Relaxed structures: HfPdNi2Ge2

Shear strain was applied to HfPdNi2Ge2 between [100] and [001]. The strain is the decrease of the right angle between them, in hundredths of a radian. Only the atoms relaxed in the strained cells.

HfPdNi2Ge2 (P4mm), +1.2% shear strain between [100] and [001], relaxed in PBEsol (VASP):
{"group": "Pm", "cell": {"a": 3.727, "b": 3.727, "c": 6.21, "beta": 90.69}, "sites": [["Ge", "1a", 0.0052, 0, 0.2357], ["Ge", "1b", 0.4962, 0.5, 0.7591], ["Hf", "1a", 0.9944, 0, 0.6599], ["Ni", "1a", 0.5, 0, 0.9975], ["Ni", "1b", 0.0002, 0.5, 0.9975], ["Pd", "1b", 0.504, 0.5, 0.3503]]}

HfPdNi2Ge2 (P4mm), +2.4% shear strain between [100] and [001], relaxed in PBEsol (VASP):
{"group": "Pm", "cell": {"a": 3.727, "b": 3.727, "c": 6.21, "beta": 91.38}, "sites": [["Ge", "1a", 0.0103, 0, 0.2358], ["Ge", "1b", 0.4925, 0.5, 0.7591], ["Hf", "1a", 0.989, 0, 0.6598], ["Ni", "1a", 0.5, 0, 0.9975], ["Ni", "1b", 0.0004, 0.5, 0.9976], ["Pd", "1b", 0.5077, 0.5, 0.3503]]}

HfPdNi2Ge2 (P4mm), +3.6% shear strain between [100] and [001], relaxed in PBEsol (VASP):
{"group": "Pm", "cell": {"a": 3.727, "b": 3.727, "c": 6.211, "beta": 92.06}, "sites": [["Ge", "1a", 0.0152, 0, 0.236], ["Ge", "1b", 0.489, 0.5, 0.759], ["Hf", "1a", 0.9837, 0, 0.6596], ["Ni", "1a", 0.5, 0, 0.9976], ["Ni", "1b", 0.0008, 0.5, 0.9976], ["Pd", "1b", 0.5113, 0.5, 0.3502]]}
